Ni3FePd5Co3 (P31m)

This crystal was modelled from MnFe2Co (P-6m2; itself made from MnFe3 by substitution) by replacing Mn by Ni, then replacing 83.3% of the Fe by Pd in an ordered pattern.

Structure relaxed by PBE in the program VASP. Relaxed separately: the machine-learned potential PET-OMat-S.

Computing times, on virtual CPUs of a shared server
Method | k-points | One run
PBE (VASP) | 8×8×4 | 2.4 min on 8 CPUs
PET-OMat-S | n/a | under 1 s on 1 CPU
One run is the wall time to compute the 12-atom cell from scratch, at fixed geometry with those k-points, plus any analysis of its bands, orbitals and charges, which differs between methods.

The density of states is a broadened average over interpolated bands, and can be 20% or more from the value at the Fermi level itself. The spins were started parallel, and another order may lie lower.

The crystal is trigonal, P31m (No. 157), with a = 4.630 Å, c = 8.448 Å. Its sites are Ni 3c (0, 0.3240, 0.004); Pd 2b (1/3, 2/3, 0.251), 2b (1/3, 2/3, 0.748), 1a (0, 0, 0.747); Fe 1a (0, 0, 0.255); Co 3c (0, 0.3232, 0.495).

Property | Method and value
Formation energy (eV/atom) | PBE gives 0.050, PET-OMat-S gives 0.049
Spin moment per atom (μB) | PBE gives 1.01
Volume per atom (Å³) | PBE gives 13.07, PET-OMat-S gives 13.01
Bulk modulus (GPa) | PET-OMat-S gives 151
Density of states within 0.4 eV of E_F (states/eV per atom) | PBE gives 1.14

It has no band gap in PBE, and the states at the Fermi level are mainly Ni d, Co d and Pd d. Local-orbital PBE in the program CP2K has no result, as it didn't converge within the allowed steps.

At 0 K, PET-OMat-S finds no imaginary vibration in a supercell of 48 atoms. In PBE it is unstable against its elements.